Relaxed structures: PbHfO3

In PbHfO3, every Hf atom was replaced by Ti, Zr or Sn. Each began in the structure of PbHfO3, and the atoms and the lattice relaxed within its symmetry.

PbTiO3 (Pm-3m), held on the lattice of PbHfO3, relaxed in PBEsol (VASP):
{"group": "Pm-3m", "cell": {"a": 4.107}, "sites": [["O", "3c", 0, 0.5, 0.5], ["Pb", "1a", 0, 0, 0], ["Ti", "1b", 0.5, 0.5, 0.5]]}
